Relaxed structures: RuPtGeSi

Films of RuPtGeSi with (001) faces were cut to different thicknesses. Each has the bulk's composition, and bare surfaces. Indices refer to the conventional cell of the ordered crystal (P21). The in-plane lattice was held at the bulk's, and all atoms relaxed.

The (001) surface of RuPtGeSi (P21), 4.9 Å film, relaxed in PBE (VASP):
8
Lattice="4.831 0 0 0 4.8654 0 0 0 16.3944" pbc="T T F"
Ge 1.549 4.257 6.498
Ru 0.851 1.866 6.735
Si 3.284 2.035 7.434
Pt 3.978 4.504 7.37
Pt 1.563 0.201 9.025
Si 0.869 2.669 8.961
Ru 3.266 2.838 9.659
Ge 3.964 0.447 9.896

The (001) surface of RuPtGeSi (P21), 9.8 Å film, relaxed in PBE (VASP):
16
Lattice="4.831 0 0 0 4.8654 0 0 0 21.2854" pbc="T T F"
Ge 1.467 4.303 6.412
Ru 0.764 1.932 6.798
Pt 3.915 4.461 7.263
Si 3.22 2.076 7.475
Pt 1.704 0.274 8.91
Si 0.862 2.74 9.03
Ge 4.135 0.385 9.807
Ru 3.258 2.863 9.882
Ru 0.842 1.761 11.403
Ge 1.719 4.239 11.479
Si 3.277 1.884 12.256
Pt 4.119 4.35 12.376
Si 0.805 2.548 13.81
Pt 1.5 0.163 14.023
Ru 3.179 2.692 14.487
Ge 3.882 0.321 14.874

The (001) surface of RuPtGeSi (P21), 14.7 Å film, relaxed in PBE (VASP):
24
Lattice="4.831 0 0 0 4.8654 0 0 0 26.1764" pbc="T T F"
Ge 1.48 4.277 6.422
Ru 0.764 1.9 6.766
Pt 3.935 4.43 7.337
Si 3.211 2.042 7.458
Pt 1.653 0.262 8.914
Si 0.837 2.711 9
Ge 4.085 0.418 9.84
Ru 3.231 2.862 9.859
Ru 0.8 1.801 11.449
Ge 1.659 4.23 11.398
Si 3.24 1.929 12.305
Pt 4.09 4.299 12.352
Pt 1.675 0.245 13.825
Si 0.824 2.614 13.872
Ru 3.216 2.742 14.728
Ge 4.075 0.313 14.778
Ru 0.816 1.681 16.318
Ge 1.67 4.126 16.336
Si 3.252 1.833 17.176
Pt 4.068 4.281 17.263
Si 0.796 2.502 18.718
Pt 1.52 0.114 18.839
Ru 3.179 2.643 19.41
Ge 3.895 0.266 19.754
